Crystal record: La2NiFeSi4 (Amm2)

This crystal was derived from La2RuFeSi4 (Amm2) by replacing Ru by Ni.

Method
VASP relaxed the cell in r2SCAN, with PBE PAW potentials (Si, Fe, Ni, La), a 450 eV cutoff, Gaussian smearing of 0.1 eV. A copy was also relaxed with PBEsol (VASP), the machine-learned potential PET-OMat-S and N12 (VASP).

Computing times, on virtual CPUs of a shared Intel Xeon server
Method | k-points | One run
r2SCAN (VASP) | 9×9×9 | 13 min on 16 CPUs
PBEsol (VASP) | 9×9×9 | 3 min on 12 CPUs
N12 (VASP) | 9×9×9 | 4.1 min on 8 CPUs
PET-OMat-S | n/a | under 1 s on 1 CPU
One run is the wall time to compute the 8-atom cell from scratch, at fixed geometry with those k-points, plus any analysis of its bands, orbitals and charges, which differs between methods.

r2SCAN tends to overstate a metal's moments. N12 is a nonseparable gradient functional of the Minnesota family, fitted to molecules and solids. The density of states is a broadened average over interpolated bands, and can be 20% or more from the value at the Fermi level itself. The spins were started parallel, and another order may lie lower.

Properties
Formation energy (eV/atom): r2SCAN gives −0.694, PBEsol gives −0.760, PET-OMat-S gives −0.690, N12 gives −0.903
Spin moment per atom (μB): r2SCAN gives 0.25, PBEsol gives 0.12, N12 gives 0.09
Volume per atom (Å³): r2SCAN gives 18.31, PBEsol gives 17.57, PET-OMat-S gives 18.14, N12 gives 17.11
Bulk modulus (GPa): PET-OMat-S gives 94
Density of states at E_F (states/eV per atom): r2SCAN gives 0.51, PBEsol gives 0.57, N12 gives 0.58

It has no band gap in r2SCAN.

Stability
At 0 K, PET-OMat-S finds no imaginary vibration in a supercell of 32 atoms.

Structure
Orthorhombic, Amm2 (No. 38), with a = 4.084 Å, b = 4.232 Å, c = 16.950 Å
Si 2a (0, 0, 0.6425), 2a (0, 0, 0.7923), 2b (1/2, 0, 0.4182), 2b (1/2, 0, 0.5666)
Fe 2a (0, 0, 0.3547)
Ni 2b (1/2, 0, 0.8555)
La 2a (0, 0, 0.9992), 2b (1/2, 0, 0.2114)